Relaxed structures: In4Ga2P3As3

Shear strain was applied to In4Ga2P3As3 between [001] and [010]. The strain is the decrease of the right angle between them, in hundredths of a radian. Indices refer to the conventional cell of the ordered crystal (Cm). Only the atoms relaxed in the strained cells.

In4Ga2P3As3 (Cm), +1.8% shear strain between [001] and [010], relaxed in r2SCAN:
12
Lattice="0.0372 4.1345 0 -8.2974 -0.0746 0.001 2.0551 -2.0486 8.7832" pbc="T T T"
P -0.023 2.069 1.252
As -4.088 2.027 1.536
In -6.328 2.006 2.846
In -1.922 2.054 2.998
As -6.34 -0.061 4.424
P -1.955 -0.013 4.524
In -4.153 -0.038 5.899
Ga -0.001 0.001 5.875
As 0.102 2.069 7.246
P -4.224 2.028 7.402
Ga -6.209 2.013 8.733
In -2.052 2.046 8.753

In4Ga2P3As3 (Cm), +1.8% shear strain between [001] and [010], relaxed in PBEsol:
12
Lattice="0.0371 4.1216 0 -8.2695 -0.0744 0 2.0491 -2.0422 8.7433" pbc="T T T"
P -0.024 2.063 1.247
As -4.073 2.021 1.529
In -6.308 1.999 2.83
In -1.913 2.048 2.987
As -6.317 -0.061 4.403
P -1.951 -0.013 4.501
Ga -0.003 0.001 5.849
In -4.136 -0.038 5.871
As 0.102 2.063 7.214
P -4.207 2.022 7.366
Ga -6.186 2.007 8.696
In -2.046 2.04 8.711

In4Ga2P3As3 (Cm), +3.6% shear strain between [001] and [010], relaxed in r2SCAN:
12
Lattice="0.0745 4.1345 0 -8.2974 -0.1493 0.001 2.0365 -2.0299 8.7832" pbc="T T T"
P -0.004 2.071 1.253
As -4.069 1.988 1.536
In -6.309 1.945 2.845
In -1.903 2.041 2.999
As -6.34 -0.123 4.424
P -1.956 -0.026 4.524
In -4.154 -0.076 5.9
Ga -0.001 0.002 5.875
As 0.121 2.072 7.246
P -4.205 1.989 7.402
Ga -6.191 1.959 8.733
In -2.034 2.025 8.752

In4Ga2P3As3 (Cm), +3.6% shear strain between [001] and [010], relaxed in PBEsol:
12
Lattice="0.0742 4.1216 0 -8.2695 -0.1488 0 2.0306 -2.0236 8.7433" pbc="T T T"
P -0.005 2.064 1.247
As -4.054 1.982 1.529
In -6.29 1.938 2.829
In -1.894 2.035 2.987
As -6.317 -0.123 4.402
P -1.951 -0.025 4.501
Ga -0.003 0.002 5.849
In -4.137 -0.075 5.871
As 0.121 2.065 7.214
P -4.189 1.984 7.366
Ga -6.168 1.953 8.696
In -2.027 2.019 8.711

In4Ga2P3As3 (Cm), +5.4% shear strain between [001] and [010], relaxed in r2SCAN:
12
Lattice="0.1117 4.1345 0 -8.2974 -0.2239 0.001 2.0178 -2.0112 8.7832" pbc="T T T"
P 0.014 2.073 1.253
As -4.05 1.948 1.536
In -6.29 1.883 2.845
In -1.885 2.028 2.999
As -6.34 -0.184 4.424
P -1.956 -0.039 4.524
In -4.154 -0.114 5.9
Ga -0.001 0.003 5.875
As 0.14 2.074 7.246
P -4.187 1.95 7.402
Ga -6.172 1.905 8.734
In -2.015 2.004 8.752

In4Ga2P3As3 (Cm), +5.4% shear strain between [001] and [010], relaxed in PBEsol:
12
Lattice="0.1113 4.1216 0 -8.2695 -0.2232 0 2.012 -2.005 8.7433" pbc="T T T"
P 0.013 2.066 1.247
As -4.035 1.942 1.529
In -6.271 1.876 2.829
In -1.875 2.022 2.987
As -6.317 -0.185 4.402
P -1.951 -0.038 4.501
Ga -0.003 0.003 5.849
In -4.137 -0.113 5.871
As 0.14 2.067 7.214
P -4.171 1.945 7.366
Ga -6.149 1.899 8.697
In -2.009 1.997 8.71
